Relaxed structures from a DFT study of F on O's site in ZnInGaO4 (R3m); ordered model, (1 Ga + 3 Zn)-coordinated O site

They can include metastable forms, forms that only their symmetry keeps from distorting, and reference structures, such as a clean host or a free molecule. Many lattices were held, and may come from another functional.

A supercell with the defect (1 F, 9 Ga, 9 In, 35 O and 9 Zn atoms, charge +1), relaxed in r2SCAN:
63
Lattice="-4.9757 -8.6182 0 -9.9514 0 0 3.3171 -3.8303 -8.603" pbc="T T T"
Zn -8.284 -12.437 -8.597
Zn -9.939 -9.57 -8.598
Zn -6.645 -3.834 -8.586
F -3.31 -7.655 -8.247
O -8.288 -10.529 -8.046
O -4.993 -10.545 -8.039
O -1.647 -10.533 -8.044
O -6.655 -7.667 -8.039
O 0.015 -7.656 -8.045
O -4.972 -4.776 -8.044
O -1.649 -4.775 -8.045
O 1.644 -4.794 -8.047
O -3.32 -9.504 -6.196
O -4.915 -6.742 -6.196
O -1.725 -6.741 -6.195
Ga -11.612 -10.525 -6.071
Ga -8.292 -10.533 -6.078
Ga -4.98 -10.528 -6.069
O -9.955 -9.575 -6.092
O -6.634 -9.576 -6.083
Ga -9.961 -7.662 -6.076
Ga -6.631 -7.667 -6.069
O -8.295 -6.709 -6.072
Ga -8.299 -4.791 -6.075
Ga -4.97 -4.793 -6.071
Ga -1.665 -4.795 -6.076
O -6.635 -3.831 -6.102
O -3.318 -3.834 -6.092
O -0.006 -3.83 -6.072
Ga -3.317 -7.66 -5.869
O -9.992 -7.641 -4.133
O -6.598 -7.64 -4.126
O -8.286 -4.783 -4.122
O -4.983 -4.824 -4.129
O -1.662 -4.831 -4.133
O -6.669 -1.902 -4.129
O -3.32 -1.916 -4.128
O 0.035 -1.893 -4.126
O -3.318 -7.66 -4.011
In -9.955 -9.569 -3.078
In -6.63 -9.573 -3.063
In -8.296 -6.702 -3.08
In -9.952 -3.832 -3.08
In -6.635 -3.83 -3.057
In -3.314 -3.836 -3.078
In -13.268 -9.587 -2.969
In -11.597 -6.695 -2.962
In -4.986 -6.696 -2.969
O -11.589 -8.631 -1.961
O -8.293 -8.609 -2.01
O -4.992 -8.627 -1.953
O -9.929 -5.732 -1.981
O -6.65 -5.735 -1.97
O -3.318 -5.719 -1.961
O -8.293 -2.891 -1.97
O -4.976 -2.872 -2.006
O -1.651 -2.876 -2.01
Zn -4.829 -2.786 -0.069
Zn -8.289 -8.615 -0.037
Zn -6.643 -5.9 -0.033
Zn -9.955 -5.745 -0.015
Zn -1.657 -2.867 -0.037
Zn -8.433 -2.8 -0.033

A supercell with the defect (1 F, 25 Ga, 25 In, 99 O and 25 Zn atoms, charge +1), relaxed in r2SCAN:
175
Lattice="-8.2929 -4.7879 8.603 0 9.5758 8.603 -8.2929 4.7879 -8.603" pbc="T T T"
Ga -9.95 3.831 -6.078
Ga -6.636 3.831 -6.078
O -8.293 4.788 -6.094
Ga -8.293 6.701 -6.078
O -9.946 3.833 -4.119
O -6.639 3.833 -4.119
O -8.293 6.697 -4.119
In -9.955 1.912 -3.066
In -6.63 1.912 -3.065
In -11.615 4.786 -3.066
In -4.971 4.786 -3.066
In -9.953 7.666 -3.066
In -6.633 7.666 -3.066
In -13.272 1.913 -3.048
In -3.314 1.913 -3.048
In -8.293 4.788 -3.044
In -8.293 10.537 -3.048
O -11.607 2.874 -1.994
O -8.293 2.866 -1.987
O -4.978 2.874 -1.994
O -9.958 5.749 -1.987
O -6.629 5.749 -1.987
O -8.293 8.615 -1.994
Zn -8.293 2.696 -0.054
Zn -10.106 5.835 -0.055
Zn -6.481 5.834 -0.054
Zn -11.627 2.863 -0.028
Zn -4.959 2.863 -0.028
Zn -8.293 8.638 -0.028
F -8.293 4.788 0.337
O -13.272 1.913 0.555
O -9.97 1.904 0.552
O -6.616 1.904 0.552
O -3.314 1.913 0.555
O -11.629 4.777 0.552
O -4.957 4.777 0.552
O -9.952 7.682 0.552
O -6.634 7.682 0.552
O -8.293 10.537 0.555
O -8.293 2.949 2.398
O -9.885 5.707 2.399
O -6.701 5.707 2.398
Ga -11.61 -0.953 2.529
Ga -4.976 -0.953 2.529
Ga -8.293 -0.948 2.532
O -13.271 0 2.52
O -9.95 0.015 2.52
O -6.635 0.015 2.52
O -3.315 0 2.52
Ga -13.273 1.913 2.523
Ga -9.953 1.927 2.528
Ga -6.633 1.927 2.528
Ga -3.313 1.913 2.523
O -14.928 2.871 2.52
O -11.609 2.873 2.514
O -4.976 2.873 2.514
O -1.658 2.871 2.52
Ga -14.923 4.786 2.529
Ga -11.601 4.781 2.528
Ga -4.985 4.781 2.528
Ga -1.662 4.786 2.529
O -13.255 5.739 2.52
O -3.331 5.739 2.52
Ga -13.261 7.656 2.532
Ga -9.941 7.656 2.528
Ga -6.645 7.656 2.528
Ga -3.325 7.656 2.532
O -11.597 8.61 2.52
O -8.293 8.618 2.514
O -4.989 8.61 2.52
Ga -11.606 10.531 2.529
Ga -8.293 10.538 2.523
Ga -4.979 10.531 2.529
O -9.95 11.493 2.52
O -6.636 11.493 2.52
Ga -8.293 4.788 2.737
O -11.604 -0.958 4.479
O -8.293 -0.958 4.482
O -4.982 -0.958 4.479
O -13.261 1.919 4.479
O -9.912 1.943 4.476
O -6.674 1.943 4.476
O -3.324 1.919 4.479
O -14.925 4.793 4.479
O -11.566 4.808 4.476
O -5.02 4.808 4.476
O -1.661 4.793 4.479
O -9.947 7.613 4.476
O -6.639 7.613 4.476
O -13.269 7.661 4.482
O -3.317 7.661 4.482
O -11.613 10.528 4.479
O -8.293 10.525 4.479
O -4.973 10.528 4.479
O -8.293 4.788 4.595
In -9.949 0 5.545
In -6.637 0 5.545
In -11.604 2.876 5.542
In -4.982 2.876 5.542
In -13.268 5.748 5.545
In -3.318 5.748 5.545
In -11.612 8.616 5.545
In -8.293 8.611 5.542
In -4.974 8.616 5.545
In -8.293 -2.874 5.562
In -14.928 8.619 5.562
In -1.658 8.619 5.562
In -8.293 2.858 5.652
In -9.964 5.752 5.652
In -6.622 5.753 5.652
O -9.953 -1.913 6.616
O -6.633 -1.913 6.616
O -8.293 0.935 6.636
O -11.604 0.962 6.606
O -4.982 0.962 6.606
O -13.262 3.833 6.606
O -3.324 3.833 6.606
O -14.926 6.7 6.616
O -11.629 6.714 6.636
O -4.957 6.714 6.636
O -1.66 6.7 6.616
O -13.266 9.576 6.616
O -9.951 9.569 6.606
O -6.635 9.569 6.606
O -3.32 9.576 6.616
O -9.969 3.82 6.656
O -6.617 3.82 6.656
O -8.293 6.723 6.656
Zn -9.948 -1.919 8.587
Zn -6.638 -1.919 8.587
Zn -8.293 0.946 8.612
Zn -11.585 0.958 8.579
Zn -5.001 0.959 8.579
Zn -9.959 3.826 8.633
Zn -6.626 3.826 8.633
Zn -13.255 3.851 8.579
Zn -3.331 3.852 8.579
Zn -14.928 6.708 8.587
Zn -11.62 6.709 8.612
Zn -8.293 6.712 8.633
Zn -4.966 6.709 8.612
Zn -1.657 6.708 8.587
Zn -13.274 9.574 8.587
Zn -9.963 9.554 8.579
Zn -6.623 9.554 8.579
Zn -3.312 9.574 8.587
O -8.293 -2.872 9.158
O -9.955 -0.006 9.164
O -6.631 -0.006 9.164
O -11.627 2.863 9.164
O -8.293 2.865 9.161
O -4.959 2.863 9.164
O -13.275 5.746 9.164
O -9.958 5.749 9.161
O -6.627 5.749 9.161
O -3.31 5.746 9.164
O -14.926 8.618 9.158
O -11.614 8.624 9.164
O -8.293 8.638 9.164
O -4.972 8.624 9.164
O -1.659 8.618 9.158
O -8.293 0.953 11.113
Ga -8.293 2.87 11.136
O -9.957 3.827 11.103
O -6.629 3.827 11.103
Ga -9.954 5.747 11.136
Ga -6.632 5.747 11.136
O -11.614 6.705 11.113
O -8.293 6.709 11.103
O -4.972 6.705 11.113
O -8.293 2.876 13.084
O -9.948 5.743 13.084
O -6.637 5.743 13.084
O -8.293 4.788 15.225
Zn -8.293 4.788 17.197

A supercell with the defect (1 F, 9 Ga, 9 In, 35 O and 9 Zn atoms, charge +1), relaxed in HSE06:
63
Lattice="-4.9688 -8.6062 0 -9.9376 0 0 3.3125 -3.825 -8.6122" pbc="T T T"
Zn 3.303 -3.829 -8.602
F -3.306 -7.646 -8.268
O -8.277 -10.515 -8.048
O -4.981 -10.529 -8.041
O -1.648 -10.518 -8.045
O -6.641 -7.654 -8.041
O 0.01 -7.644 -8.047
O -4.965 -4.773 -8.045
O -1.647 -4.774 -8.047
O 1.643 -4.788 -8.049
O -3.316 -9.488 -6.186
O -4.905 -6.735 -6.186
O -1.726 -6.735 -6.186
Ga -11.595 -10.511 -6.075
Ga -8.28 -10.519 -6.082
Ga -4.973 -10.513 -6.073
O -9.941 -9.562 -6.093
O -6.625 -9.563 -6.087
Ga -9.949 -7.653 -6.079
Ga -6.622 -7.657 -6.073
O -8.284 -6.701 -6.076
Ga -8.287 -4.785 -6.08
Ga -4.962 -4.787 -6.075
Ga -1.664 -4.79 -6.079
O -6.626 -3.826 -6.101
O -3.313 -3.829 -6.093
O -0.007 -3.825 -6.076
Ga -3.313 -7.651 -5.859
O -9.976 -7.632 -4.136
O -6.591 -7.633 -4.13
O -8.276 -4.778 -4.125
O -4.974 -4.816 -4.132
O -1.66 -4.824 -4.136
O -6.658 -1.9 -4.133
O -3.314 -1.913 -4.132
O 0.032 -1.892 -4.13
O -3.313 -7.651 -4.009
In -9.94 -9.556 -3.087
In -6.621 -9.561 -3.07
In -8.284 -6.694 -3.09
In -9.939 -3.828 -3.089
In -6.626 -3.826 -3.071
In -3.308 -3.831 -3.087
In -13.249 -9.575 -2.982
In -11.579 -6.686 -2.972
In -4.979 -6.687 -2.982
O -11.573 -8.619 -1.976
O -8.281 -8.598 -2.022
O -4.983 -8.615 -1.968
O -9.916 -5.725 -1.995
O -6.639 -5.73 -1.989
O -3.313 -5.713 -1.976
O -8.281 -2.886 -1.989
O -4.968 -2.868 -2.025
O -1.649 -2.873 -2.022
Zn -4.825 -2.784 -0.082
Zn -11.585 -8.597 -0.001
Zn -8.279 -8.604 -0.04
Zn -6.632 -5.891 -0.047
Zn -13.239 -5.733 -0.001
Zn -9.939 -5.737 -0.019
Zn -1.655 -2.866 -0.04
Zn -8.419 -2.796 -0.047

A supercell with the defect (1 F, 9 Ga, 9 In, 35 O and 9 Zn atoms, charge +1), relaxed in PBEsol:
63
Lattice="-4.9748 -8.6167 0 -9.9497 0 0 3.3166 -3.8296 -8.5971" pbc="T T T"
Zn -8.283 -12.435 -8.595
Zn -9.937 -9.57 -8.595
Zn 3.305 -3.835 -8.582
F -3.31 -7.655 -8.242
O -8.286 -10.527 -8.043
O -4.994 -10.545 -8.037
O -1.644 -10.533 -8.041
O -6.655 -7.667 -8.037
O 0.016 -7.657 -8.043
O -4.97 -4.771 -8.041
O -1.649 -4.772 -8.043
O 1.644 -4.794 -8.045
O -3.32 -9.504 -6.2
O -4.914 -6.741 -6.201
O -1.725 -6.741 -6.2
Ga -11.609 -10.525 -6.067
Ga -8.29 -10.532 -6.075
Ga -4.979 -10.527 -6.066
O -9.952 -9.574 -6.089
O -6.633 -9.575 -6.08
Ga -9.96 -7.662 -6.072
Ga -6.63 -7.667 -6.066
O -8.294 -6.709 -6.069
Ga -8.297 -4.792 -6.071
Ga -4.968 -4.792 -6.067
Ga -1.665 -4.796 -6.072
O -6.635 -3.832 -6.099
O -3.317 -3.833 -6.089
O -0.006 -3.831 -6.069
Ga -3.317 -7.661 -5.873
O -9.99 -7.64 -4.129
O -6.597 -7.64 -4.123
O -8.284 -4.783 -4.117
O -4.982 -4.823 -4.124
O -1.662 -4.832 -4.129
O -6.668 -1.903 -4.124
O -3.318 -1.916 -4.124
O 0.035 -1.894 -4.123
O -3.318 -7.66 -4.012
In -9.953 -9.568 -3.076
In -6.629 -9.572 -3.061
In -8.294 -6.702 -3.078
In -9.951 -3.832 -3.077
In -6.634 -3.83 -3.053
In -3.313 -3.836 -3.076
In -13.266 -9.586 -2.969
In -11.595 -6.695 -2.963
In -4.984 -6.696 -2.969
O -11.587 -8.629 -1.962
O -8.291 -8.609 -2.009
O -4.99 -8.626 -1.953
O -9.927 -5.732 -1.98
O -6.649 -5.736 -1.969
O -3.317 -5.72 -1.962
O -8.291 -2.891 -1.968
O -4.974 -2.872 -2.005
O -1.651 -2.876 -2.009
Zn -4.825 -2.784 -0.07
Zn -8.287 -8.615 -0.038
Zn -6.64 -5.905 -0.034
Zn -9.953 -5.745 -0.016
Zn -1.656 -2.867 -0.038
Zn -8.435 -2.796 -0.034
